Relaxed structures: Ag2S3

In Ag2S3, one Ag atom in 12 was replaced by Cu or Hg. All runs used one cell of 30 atoms, in which the atoms and the lattice relaxed.

Ag2S3 (Fdd2), relaxed in r2SCAN+SOC:
{"group": "Fdd2", "cell": {"a": 12.287, "b": 16.57, "c": 4.639}, "sites": [["Ag", "16b", 0.0415, 0.2073, 0.9915], ["S", "8a", 0, 0, 0.2855], ["S", "16b", 0.1083, 0.0607, 0.0157]]}

Cu substituting for Ag in Ag2S3 (Fdd2), 1 in 12, relaxed in r2SCAN:
30
Lattice="5.9246 0.0621 6.8756 5.9742 -0.1489 -6.9187 -6.0064 8.1537 0.1362" pbc="T T T"
S 3.194 4.447 -5.074
S 1.771 3.135 -4.203
S 4.46 5.097 -3.569
S 5.874 -0.002 -3.335
Ag 2.739 1.124 -3.165
Ag 0.448 4.556 -2.686
S 1.317 6.949 -2.306
Ag 4.8 3.121 -2.068
S -1.869 4.881 -1.89
S 4.696 0.596 -1.702
S 7.374 2.845 -1.336
Ag -3.031 6.894 -1.033
Ag 8.063 0.404 -0.635
S 2.967 4.234 -0.307
Ag 6.607 4.853 -0.221
Ag -0.812 3.605 -0.038
S 10.319 1.031 0.191
S -4.978 7.368 0.397
S 1.527 3.091 0.684
Ag 2.715 0.812 1.108
S 4.345 4.887 1.117
S 0.274 7.902 1.415
Cu 5.615 3.252 1.885
Ag 3.836 7.259 1.977
S 4.923 1.117 2.135
Ag 0.798 4.649 2.502
S 1.472 7.218 2.976
Ag -2.395 7.728 3.791
S 2.731 3.566 4.112
S 5.678 0.278 5.808

Cu substituting for Ag in Ag2S3 (Fdd2), 1 in 12, relaxed in PBEsol:
30
Lattice="5.8102 0.0721 6.7405 5.8611 -0.1586 -6.7847 -5.8923 8.0195 0.1482" pbc="T T T"
S 3.167 4.394 -5.011
S 1.752 3.07 -4.113
S 4.453 5.004 -3.496
S 5.777 0.007 -3.291
Ag 2.708 1.112 -3.075
Ag 0.474 4.479 -2.595
S 1.339 6.814 -2.244
Ag 4.634 3.058 -1.951
S -1.825 4.806 -1.877
S 4.626 0.562 -1.615
S 7.187 2.774 -1.343
Ag -2.996 6.757 -1.011
Ag 7.822 0.42 -0.573
S 2.91 4.2 -0.357
Ag 6.505 4.748 -0.186
Ag -0.881 3.543 0.011
S 10.077 1.015 0.168
S -4.912 7.24 0.398
S 1.464 3.032 0.612
Ag 2.635 0.799 1.081
S 4.259 4.858 1.104
S 0.276 7.744 1.389
Cu 5.488 3.214 1.88
Ag 3.825 7.163 2.014
S 4.803 1.104 2.085
Ag 0.848 4.576 2.435
S 1.481 7.102 2.978
Ag -2.282 7.572 3.771
S 2.667 3.498 3.968
S 5.533 0.283 5.624

Cu substituting for Ag in Ag2S3 (Fdd2), 1 in 12, relaxed in r2SCAN+SOC:
30
Lattice="5.922 0.0586 6.8783 5.9672 -0.1492 -6.9175 -6.0041 8.1544 0.1325" pbc="T T T"
S 3.193 4.444 -5.075
S 1.766 3.134 -4.204
S 4.454 5.095 -3.565
S 5.866 -0.004 -3.336
Ag 2.737 1.131 -3.166
Ag 0.443 4.556 -2.69
S 1.311 6.947 -2.309
Ag 4.787 3.123 -2.062
S -1.87 4.877 -1.885
S 4.689 0.592 -1.703
S 7.363 2.84 -1.336
Ag -3.03 6.888 -1.032
Ag 8.051 0.401 -0.631
S 2.964 4.235 -0.306
Ag 6.606 4.848 -0.22
Ag -0.805 3.596 -0.045
S 10.311 1.026 0.189
S -4.974 7.369 0.394
S 1.526 3.092 0.69
Ag 2.713 0.813 1.108
S 4.343 4.889 1.116
S 0.27 7.899 1.411
Cu 5.609 3.253 1.884
Ag 3.832 7.26 1.978
S 4.918 1.115 2.137
Ag 0.801 4.652 2.507
S 1.47 7.22 2.974
Ag -2.397 7.725 3.785
S 2.727 3.564 4.114
S 5.676 0.269 5.807
